Tetragonal Hf2Mn from first principles

Hf2Mn was built from Ta2Mn (I4/mmm) by replacing Ta by Hf.

Our DFT code relaxed the cell in r2SCAN, with our DFT code's soft PAW datasets, plane waves to 500 eV, Gaussian smearing of 0.1 eV. A copy was also relaxed with the hybrid HSE06 (our DFT code) and PBEsol (our DFT code).

Computing times, on virtual CPUs of a shared AMD EPYC server
Method | k-points | One run
r2SCAN (our DFT code) | 13×13×13 | 46 s on 1 CPU
r2SCAN (VASP) | 13×13×13 | not given
PBEsol (our DFT code) | 13×13×13 | 26 s on 1 CPU
rMS-RPBEl (VASP) | 13×13×13 | not given
LAK (VASP) | 13×13×13 | not given
HSE06 (our DFT code) | 11×11×11 | 27 s on 8 CPUs
HSEsol+SOC (our DFT code) | 11×11×11 | 2.3 min on 16 CPUs
RPA@r2SCAN (VASP) | n/a | not given
PBEsol+DMFT (w2dynamics) | 18×18×18 | not given
One run is the wall time to compute the 3-atom cell from scratch, at fixed geometry with those k-points, plus any analysis of its bands, orbitals and charges, which differs between methods. The RPA's time for a cell covers about twenty starts of its program, on the primitive cell and several k-meshes, which count as one run. DMFT's k-points and times are for primitive cells, which can have fewer atoms, and one run covers its bands and all the iterations of its loop.

The properties listed below are for a state with no moment on Mn. The formation energy's elemental references include antiferromagnetic fcc Mn. HSE06 tends to make a metal's bands too wide and its moments too large, so a GGA is often nearer to measurement. The density of states is a broadened average over interpolated bands, and can be 20% or more from the value at the Fermi level itself.

The crystal is tetragonal (I4/mmm). Its primitive cell in JSON:
{"lattice_angstrom": [[0.0, -3.2023, 0.0], [-3.2023, 0.0, 0.0], [1.6012, -1.6012, -5.2109]], "species": ["Mn", "Hf", "Hf"], "fractional": [[0.0, 0.0, 0.0], [0.3554, 0.6446, 0.2893], [0.6446, 0.3554, 0.7107]]}

At 0 K, PBEsol finds no imaginary vibration at the zone centre. In r2SCAN it is unstable against its elements. The RPA's numerical error is about 5 meV per atom in a crystal with a clear gap and 15 in one without, or at times three times that, so it doesn't resolve smaller differences. Its formation energies count from magnetic elements whose own energies can be 0.1 to 0.2 eV per atom off. In RPA@r2SCAN (VASP), at the r2SCAN geometry, this crystal's formation energy from the elements is −0.027 eV/atom.

Formation energy (eV/atom): r2SCAN gives 0.067, HSE06 gives 0.420, PBEsol gives −0.050
Volume per atom (Å³): r2SCAN gives 17.81, HSE06 gives 18.13, PBEsol gives 17.20
Bulk modulus (GPa): r2SCAN gives 132, HSE06 gives 129, PBEsol gives 137
Density of states at E_F (states/eV per atom): r2SCAN gives 1.15, HSE06 gives 0.88, PBEsol gives 1.44
Shear modulus (GPa): r2SCAN gives 52, HSE06 gives 73, PBEsol gives 32
Debye temperature from elasticity (K): r2SCAN gives 257, HSE06 gives 304, PBEsol gives 202

It has no band gap in r2SCAN, and the states at the Fermi level are mainly Hf d and Mn d. It has none in HSE06 or HSEsol+SOC either. Dynamical mean-field theory (PBEsol+DMFT in w2dynamics; U = 6 eV and J = 0.76 eV on Mn d) describes the paramagnet at 600 K. Such results depend on U and J. The paramagnet is a Fermi liquid. It has a mass enhancement of 1.3 and no large unscreened d moment.